Computed properties of K2NaFeBr6 (Fm-3m)

This crystal was built from Cs2NaFeBr6 (Fm-3m) by replacing Cs by K.

Structure relaxed by PBEsol in the program VASP. Relaxed separately: the hybrid HSE06 (VASP) and the machine-learned potential PET-OMat-S.

Computing times, on virtual CPUs of a shared Intel Xeon server
Method | k-points | One run
PBEsol (VASP) | 4×4×4 | not given
r2SCAN (Quantum ESPRESSO) | 4×4×4 | 14 min on 12 CPUs
mBEEF (VASP) | 4×4×4 | not given
HSE06 (VASP) | 2×2×2 | not given
PET-OMat-S | n/a | 1.4 s on 1 CPU
One run is the wall time to compute the 10-atom cell from scratch, at fixed geometry with those k-points, plus any analysis of its bands, orbitals and charges, which differs between methods. Semilocal runs correct the energies, forces and stresses of HSE06 (VASP) for a coarse k-mesh, and a single run's time leaves them out.

A machine-learned potential finds that this structure, once disturbed, distorts and gains at least 26 meV per atom. The formation energy's elemental references include the Br2 molecule. The HSE06 k-mesh is coarse, which can put its gap about 0.05 eV off. Bulk K2NaFeBr6 was computed with parallel spins. At its relaxed geometry under PBEsol, one antiparallel start ends about 25 meV per magnetic atom lower, so the moment, gap and stability given are not the ground state's.

The crystal is cubic (Fm-3m). Its primitive cell in extended XYZ format, in Å:
10
Lattice="0 5.3331 5.3331 5.3331 0 5.3331 5.3331 5.3331 0" pbc="T T T"
Na 0 0 0
Fe 5.333 5.333 5.333
Br 2.817 5.333 5.333
Br 7.85 5.333 5.333
Br 5.333 2.817 5.333
Br 5.333 7.85 5.333
Br 5.333 5.333 2.817
Br 5.333 5.333 7.85
K 2.667 2.667 2.667
K 8 8 8

Property | Method and value
Band gap (eV) | PBEsol gives 0.30, HSE06 gives 2.18
Formation energy (eV/atom) | PBEsol gives −1.261, HSE06 gives −1.434, PET-OMat-S gives −1.290
Spin moment per atom (μB) | PBEsol gives 0.50, HSE06 gives 0.50
Volume per atom (Å³) | PBEsol gives 30.34, HSE06 gives 31.65, PET-OMat-S gives 32.43

In PBEsol the valence edge is mainly Br p and Fe d; the conduction edge is mainly Fe d. PBEsol in the program GPAW has no result, as it failed a test of convergence. LDA in the program GPAW has no result, as it failed a test of convergence.

At 0 K, PBEsol finds it unstable in this magnetic order.